Relaxed structures: GeSi3

One point defect at a time was put into GeSi3: Si vacancy (site 4 of 9); Si vacancy (site 7 of 9); Ge vacancy (site 1 of 3). The perfect cell has 48 atoms. Its lattice was held, and the atoms relaxed.

A neutral Si vacancy (site 4 of 9) in GeSi3 (P3m1), 48-atom cell, relaxed in PBEsol (GPAW):
47
Lattice="3.8704 -6.7037 0 -7.7408 0 0 0 0 -19.1923" pbc="T T T"
Si 0.001 -2.237 -18.756
Si -1.94 -5.587 -18.725
Si 1.941 -5.586 -18.726
Si -3.871 -2.242 -18.725
Si -0.006 -2.241 -16.384
Si -1.949 -5.59 -16.335
Si 1.945 -5.584 -16.334
Si -3.878 -2.249 -16.335
Ge -1.922 -3.347 -15.485
Ge 1.902 -3.343 -15.472
Ge -3.872 -0.004 -15.532
Ge -0.006 -0.037 -15.472
Si -3.881 -0.009 -13.118
Si -1.926 -3.349 -13.036
Si 1.871 -3.341 -13.016
Si -0.02 -0.066 -13.016
Si -1.944 -5.608 -12.336
Si 1.918 -5.599 -12.323
Si -3.891 -2.236 -12.336
Si -0.043 -2.262 -12.034
Si -1.941 -5.581 -9.977
Si 1.982 -5.562 -9.964
Si -3.866 -2.246 -9.977
Ge -1.748 -3.247 -9.344
Ge 1.756 -3.226 -9.312
Ge 0.022 -0.222 -9.312
Ge 0.024 -6.693 -9.199
Si -1.887 -3.327 -6.858
Si 0.012 -6.7 -6.778
Si -5.811 -3.336 -6.843
Si -7.727 -0.017 -6.843
Si -1.932 -5.569 -6.058
Si 1.958 -5.576 -6.051
Si -3.851 -2.245 -6.058
Si 0.02 -2.226 -5.987
Ge -1.926 -5.581 -3.606
Ge 1.944 -5.584 -3.602
Ge -3.859 -2.233 -3.606
Ge 0.008 -2.233 -3.561
Si -3.863 -6.693 -2.732
Si 0.006 -6.703 -2.737
Si -5.79 -3.355 -2.732
Si -1.937 -3.355 -2.727
Si -3.87 -6.7 -0.347
Si -5.8 -3.358 -0.347
Si -1.941 -3.358 -0.343
Si -3.87 -0.003 -0.329

A neutral Si vacancy (site 7 of 9) in GeSi3 (P3m1), 48-atom cell, spin-polarized, relaxed in PBEsol (GPAW):
{"group": "P3m1", "cell": {"a": 7.741, "c": 19.192}, "sites": [["Ge", "1a", 0, 0, 0.2117], ["Ge", "1c", "2/3", "1/3", 0.4785], ["Ge", "1c", "2/3", "1/3", 0.8145], ["Ge", "3d", 0.0011, 0.5005, 0.1846], ["Ge", "3d", 0.1667, 0.3335, 0.4748], ["Ge", "3d", 0.167, 0.3341, 0.8127], ["Si", "1a", 0, 0, 0.5205], ["Si", "1a", 0, 0, 0.6449], ["Si", "1a", 0, 0, 0.8559], ["Si", "1a", 0, 0, 0.9792], ["Si", "1c", "2/3", "1/3", 0.0197], ["Si", "1c", "2/3", "1/3", 0.1426], ["Si", "1c", "2/3", "1/3", 0.3527], ["Si", "1c", "2/3", "1/3", 0.6868], ["Si", "3d", 0.0009, 0.5005, 0.5208], ["Si", "3d", 0.0013, 0.5006, 0.8578], ["Si", "3d", 0.0022, 0.5011, 0.9821], ["Si", "3d", 0.1594, 0.3187, 0.1483], ["Si", "3d", 0.1645, 0.329, 0.0235], ["Si", "3d", 0.1669, 0.3338, 0.6859], ["Si", "3d", 0.1692, 0.3384, 0.3482], ["Si", "3d", 0.5004, 0.0007, 0.6451], ["Si", "3d", 0.5019, 0.0038, 0.3096]]}

A neutral Ge vacancy (site 1 of 3) in GeSi3 (P3m1), 48-atom cell, spin-polarized, relaxed in PBEsol (GPAW):
{"group": "P3m1", "cell": {"a": 7.741, "c": 19.192}, "sites": [["Ge", "1a", 0, 0, 0.1851], ["Ge", "1c", "2/3", "1/3", 0.4795], ["Ge", "3d", 0.0017, 0.5008, 0.1859], ["Ge", "3d", 0.1676, 0.3352, 0.4827], ["Ge", "3d", 0.1697, 0.3395, 0.815], ["Si", "1a", 0, 0, 0.3136], ["Si", "1a", 0, 0, 0.525], ["Si", "1a", 0, 0, 0.6483], ["Si", "1a", 0, 0, 0.8534], ["Si", "1a", 0, 0, 0.9767], ["Si", "1c", "2/3", "1/3", 0.0192], ["Si", "1c", "2/3", "1/3", 0.1427], ["Si", "1c", "2/3", "1/3", 0.3531], ["Si", "1c", "2/3", "1/3", 0.7057], ["Si", "3d", 0.0013, 0.5007, 0.313], ["Si", "3d", 0.1664, 0.3328, 0.689], ["Si", "3d", 0.167, 0.3339, 0.1397], ["Si", "3d", 0.167, 0.334, 0.355], ["Si", "3d", 0.1679, 0.3358, 0.0146], ["Si", "3d", 0.5024, 0.0047, 0.5277], ["Si", "3d", 0.5028, 0.0055, 0.9726], ["Si", "3d", 0.5036, 0.0072, 0.653], ["Si", "3d", 0.521, 0.0421, 0.8469]]}
